Relaxed structures from a DFT study of interstitial Pd in BN (P63/mmc)

They can include metastable forms and reference structures, such as a clean host or a free molecule. Learned potentials proposed many of the starting structures, and made any amorphous part.

A periodic cell (B48N48Pd, charge +3, net moment 1 μB), relaxed in DD-RSH-CAM:
97
Lattice="3.7508 -6.4965 6.5286 -7.5016 0 6.5286 -5.001 -8.662 0" pbc="T T T"
Pd -5.001 -8.663 0.008
B -2.476 -7.206 1.727
N -2.5 -5.778 1.701
B -1.246 -5.057 1.667
B -3.746 -5.049 1.733
N -3.752 -3.613 1.696
N -1.25 -3.611 1.692
B -2.506 -2.899 1.727
B 0.001 -2.917 1.712
N -6.248 -7.944 1.819
N -3.753 -7.944 1.829
N -5.002 -5.767 1.801
N -2.511 -1.452 1.793
N 0 -1.442 1.816
B -3.714 -9.406 1.901
B -5 -7.18 1.909
B -1.287 -0.745 1.903
B -8.743 -7.938 4.841
B -0.011 -5.773 4.843
N 1.24 -5.046 4.763
B -6.248 -3.617 4.833
B -4.977 -1.458 4.833
B -3.758 -12.263 4.856
N -5.003 -11.546 4.914
N -2.502 -11.549 4.884
B -7.502 -10.107 4.921
B -5.003 -10.105 4.946
B -2.501 -10.102 4.925
N -8.754 -9.382 4.874
N -6.253 -9.381 4.931
N -3.753 -9.383 4.937
N -1.252 -9.382 4.92
B -6.253 -7.936 4.936
B -1.255 -7.941 4.913
N -7.501 -7.216 4.891
N -5.001 -7.218 4.934
N -2.502 -7.216 4.935
N -0.002 -7.216 4.863
B -7.503 -5.772 4.877
B -5.002 -5.773 4.928
B -2.505 -5.771 4.931
N -6.251 -5.052 4.891
N -3.753 -5.052 4.933
N -1.253 -5.051 4.907
B -3.749 -3.611 4.915
B -1.252 -3.608 4.921
N -5.002 -2.887 4.869
N -2.502 -2.885 4.929
B -3.751 -7.939 4.953
N -6.25 -12.275 8.145
N -5 -10.108 8.141
B -6.249 -9.389 8.144
B -3.75 -9.388 8.146
N -6.25 -7.945 8.139
N -3.753 -7.943 8.14
B -5.002 -7.221 8.121
B -2.5 -7.226 8.138
N -5 -5.777 8.138
N -2.5 -5.781 8.143
B -6.253 -5.06 8.149
B -3.749 -5.055 8.128
B -3.775 -13.704 8.241
N -3.752 -12.274 8.205
B -7.5 -11.554 8.153
B -5.004 -11.549 8.159
B -2.505 -11.544 8.241
N -7.501 -10.11 8.168
N -2.502 -10.109 8.184
B -8.742 -9.387 8.231
B -1.25 -9.388 8.197
N -8.751 -7.944 8.211
N -1.252 -7.944 8.183
B -7.497 -7.22 8.161
B -0.009 -7.222 8.233
N -7.502 -5.779 8.154
N 0 -5.779 8.2
B -1.251 -5.054 8.153
N -6.25 -3.612 8.191
N -3.751 -3.614 8.161
B -4.995 -2.898 8.219
N -9.992 -10.115 8.312
B -7.467 -14.415 11.171
B -3.752 -7.98 11.165
N -5.001 -7.217 11.245
B -5.038 -5.755 11.173
N -8.754 -13.718 11.258
N -6.242 -13.709 11.282
B -6.247 -12.262 11.348
B -5.006 -10.112 11.341
N -3.751 -9.393 11.274
B -6.278 -7.954 11.347
N -2.504 -7.216 11.255
B -8.753 -12.243 11.363
N -7.502 -11.548 11.383
N -5.002 -11.547 11.379
B -7.506 -10.103 11.408
N -6.252 -9.383 11.373
